Computed properties of W2TiRuO8 (Pm)

The starting structure is that of RuO2 (P4_2/mnm), with 1/2 of the Ru replaced by W and 1/4 of the Ru replaced by Ti in one ordered arrangement.

The DFT code relaxed the cell in PBE, with the DFT code's soft PAW datasets, plane waves to 420 eV, Gaussian smearing of 0.1 eV. That geometry also served for r2SCAN. A copy was also relaxed with the machine-learned potential PET-OMAD-S.

Computing times, on virtual CPUs of a shared Intel Xeon (Granite Rapids) server
Method | k-points | One run
PBE | 7×11×3 | 2.5 min on 1 CPU
r2SCAN | 7×11×3 | 77 s on 1 CPU
PET-OMAD-S | n/a | under 1 s on 1 CPU
One run is the wall time to compute the 12-atom cell from scratch, at fixed geometry with those k-points, plus any analysis of its bands, orbitals and charges, which differs between methods.

The density of states is a broadened average over interpolated bands, and can be 20% or more from the value at the Fermi level itself. The k-mesh alone can make changes of about 3% in the density of states, so its trend here is hardly resolved.

The crystal is monoclinic (Pm). Its primitive cell in POSCAR format:
W2TiRuO8
1.0
0 4.833 -0.0013
2.8541 0 0
0 0.1375 -9.6569
O Ti Ru W
8 1 1 2
Direct
0.7862 0.5 0.1036
0.1866 0.5 0.4038
0.6998 0 0.3585
0.2801 0 0.1419
0.7991 0.5 0.6057
0.2192 0.5 0.8913
0.7188 0 0.8552
0.2969 0 0.6448
0.9947 0 0.4874
0.4996 0.5 0.256
0.0079 0 0.0086
0.5111 0.5 0.7431

Property | Method and value
Formation energy (eV/atom) | PBE gives −1.952
Volume per atom (Å³) | PBE gives 11.10, PET-OMAD-S gives 10.77
Bulk modulus (GPa) | PET-OMAD-S gives 233
Density of states within 0.4 eV of E_F (states/eV per atom) | PBE gives 0.42, r2SCAN gives 0.37

It has no band gap in PBE, and the states at the Fermi level are mainly W d and Ru d.

At 0 K, PET-OMAD-S finds it unstable, with imaginary vibration in a supercell of 48 atoms (down to 233i cm⁻¹).